Relaxed structures: Pt2Ni3Al5

Films of Pt2Ni3Al5 with (110) faces were cut to different thicknesses. Each has the bulk's composition, and bare surfaces. Indices refer to the conventional cell of the ordered crystal (P4/mmm). The in-plane lattice was held at the bulk's, and all atoms relaxed.

The (110) surface of Pt2Ni3Al5 (P4/mmm), 4.2 Å film, relaxed in r2SCAN:
20
Lattice="14.7225 0 0 0 4.1724 0 0 0 15.0837" pbc="T T F"
Al 1.431 0 6.473
Al 4.474 0 6.486
Al 7.361 0 6.513
Al 10.248 0 6.486
Al 13.292 0 6.473
Pt 2.948 2.086 6.463
Pt 11.774 2.086 6.463
Ni 0 2.086 6.63
Ni 5.918 2.086 6.62
Ni 8.804 2.086 6.62
Ni 0 0 8.453
Ni 5.918 0 8.463
Ni 8.804 0 8.463
Pt 2.948 0 8.621
Pt 11.774 0 8.621
Al 1.431 2.086 8.61
Al 4.474 2.086 8.597
Al 7.361 2.086 8.571
Al 10.248 2.086 8.597
Al 13.292 2.086 8.61

The (110) surface of Pt2Ni3Al5 (P4/mmm), 4.2 Å film, relaxed in PBEsol:
20
Lattice="14.7076 0 0 0 4.1673 0 0 0 15.0837" pbc="T T F"
Al 1.425 0 6.45
Al 4.459 0 6.464
Al 7.354 0 6.519
Al 10.249 0 6.464
Al 13.283 0 6.45
Pt 2.932 2.084 6.479
Pt 11.776 2.084 6.479
Ni 0 2.084 6.637
Ni 5.889 2.084 6.632
Ni 8.819 2.084 6.632
Ni 0 0 8.447
Ni 5.889 0 8.451
Ni 8.819 0 8.451
Pt 2.932 0 8.604
Pt 11.776 0 8.604
Al 1.425 2.084 8.633
Al 4.459 2.084 8.62
Al 7.354 2.084 8.564
Al 10.249 2.084 8.62
Al 13.283 2.084 8.633

The (110) surface of Pt2Ni3Al5 (P4/mmm), 6.3 Å film, relaxed in r2SCAN:
30
Lattice="14.7225 0 0 0 4.1724 0 0 0 17.1673" pbc="T T F"
Al 1.406 0 6.402
Al 4.519 0 6.403
Al 10.203 0 6.403
Al 13.317 0 6.402
Al 7.361 0 6.531
Pt 2.961 2.086 6.547
Pt 11.762 2.086 6.547
Ni 0 2.086 6.641
Ni 5.931 2.086 6.673
Ni 8.791 2.086 6.673
Ni 0 0 8.584
Pt 2.948 0 8.584
Ni 5.885 0 8.584
Ni 8.837 0 8.584
Pt 11.774 0 8.584
Al 1.4 2.086 8.584
Al 4.505 2.086 8.584
Al 7.361 2.086 8.584
Al 10.217 2.086 8.584
Al 13.323 2.086 8.584
Ni 0 2.086 10.527
Ni 5.931 2.086 10.494
Ni 8.791 2.086 10.494
Al 7.361 0 10.636
Pt 2.961 2.086 10.62
Pt 11.762 2.086 10.62
Al 1.406 0 10.765
Al 4.519 0 10.764
Al 10.203 0 10.764
Al 13.317 0 10.765

The (110) surface of Pt2Ni3Al5 (P4/mmm), 6.3 Å film, relaxed in PBEsol:
30
Lattice="14.7076 0 0 0 4.1673 0 0 0 17.1673" pbc="T T F"
Al 1.407 0 6.398
Al 4.511 0 6.397
Al 10.196 0 6.397
Al 13.3 0 6.398
Al 7.354 0 6.529
Ni 0 2.084 6.638
Pt 2.958 2.084 6.556
Pt 11.749 2.084 6.556
Ni 5.926 2.084 6.671
Ni 8.782 2.084 6.671
Ni 0 0 8.584
Pt 2.947 0 8.584
Ni 5.879 0 8.584
Ni 8.828 0 8.584
Pt 11.761 0 8.584
Al 1.396 2.084 8.584
Al 4.504 2.084 8.584
Al 7.354 2.084 8.584
Al 10.204 2.084 8.584
Al 13.311 2.084 8.584
Ni 0 2.084 10.53
Ni 5.926 2.084 10.497
Ni 8.782 2.084 10.497
Al 7.354 0 10.639
Pt 2.958 2.084 10.611
Pt 11.749 2.084 10.611
Al 1.407 0 10.77
Al 4.511 0 10.77
Al 10.196 0 10.77
Al 13.3 0 10.77

The (110) surface of Pt2Ni3Al5 (P4/mmm), 8.3 Å film, relaxed in r2SCAN:
40
Lattice="14.7225 0 0 0 4.1724 0 0 0 19.251" pbc="T T F"
Al 1.418 0 6.409
Al 4.537 0 6.41
Al 10.186 0 6.41
Al 13.305 0 6.409
Al 7.361 0 6.522
Ni 0 2.086 6.603
Pt 2.982 2.086 6.568
Ni 5.957 2.086 6.641
Ni 8.766 2.086 6.641
Pt 11.741 2.086 6.568
Al 1.382 2.086 8.544
Al 4.565 2.086 8.548
Al 10.157 2.086 8.548
Al 13.341 2.086 8.544
Ni 0 0 8.619
Pt 2.975 0 8.638
Ni 5.931 0 8.627
Ni 8.792 0 8.627
Pt 11.747 0 8.638
Al 7.361 2.086 8.594
Ni 0 2.086 10.632
Pt 2.975 2.086 10.613
Ni 5.931 2.086 10.624
Ni 8.792 2.086 10.624
Pt 11.747 2.086 10.613
Al 1.382 0 10.707
Al 4.565 0 10.703
Al 7.361 0 10.657
Al 10.157 0 10.703
Al 13.341 0 10.707
Ni 0 0 12.648
Ni 5.957 0 12.61
Ni 8.766 0 12.61
Pt 2.982 0 12.683
Pt 11.741 0 12.683
Al 7.361 2.086 12.729
Al 1.418 2.086 12.842
Al 4.537 2.086 12.841
Al 10.186 2.086 12.841
Al 13.305 2.086 12.842

The (110) surface of Pt2Ni3Al5 (P4/mmm), 8.3 Å film, relaxed in PBEsol:
40
Lattice="14.7076 0 0 0 4.1673 0 0 0 19.251" pbc="T T F"
Al 1.416 0 6.399
Al 4.53 0 6.404
Al 10.177 0 6.404
Al 13.291 0 6.399
Al 7.354 0 6.514
Ni 0 2.084 6.604
Pt 2.977 2.084 6.582
Ni 5.95 2.084 6.643
Ni 8.757 2.084 6.643
Pt 11.731 2.084 6.582
Ni 0 0 8.612
Pt 2.97 0 8.639
Ni 5.926 0 8.622
Ni 8.781 0 8.622
Pt 11.737 0 8.639
Al 1.377 2.084 8.551
Al 4.563 2.084 8.555
Al 7.354 2.084 8.598
Al 10.145 2.084 8.555
Al 13.331 2.084 8.551
Ni 0 2.084 10.639
Pt 2.97 2.084 10.612
Ni 5.926 2.084 10.629
Ni 8.781 2.084 10.629
Pt 11.737 2.084 10.612
Al 1.377 0 10.7
Al 4.563 0 10.696
Al 7.354 0 10.653
Al 10.145 0 10.696
Al 13.331 0 10.7
Ni 0 0 12.647
Ni 5.95 0 12.608
Ni 8.757 0 12.608
Pt 2.977 0 12.669
Pt 11.731 0 12.669
Al 7.354 2.084 12.737
Al 4.53 2.084 12.847
Al 10.177 2.084 12.847
Al 1.416 2.084 12.852
Al 13.291 2.084 12.852
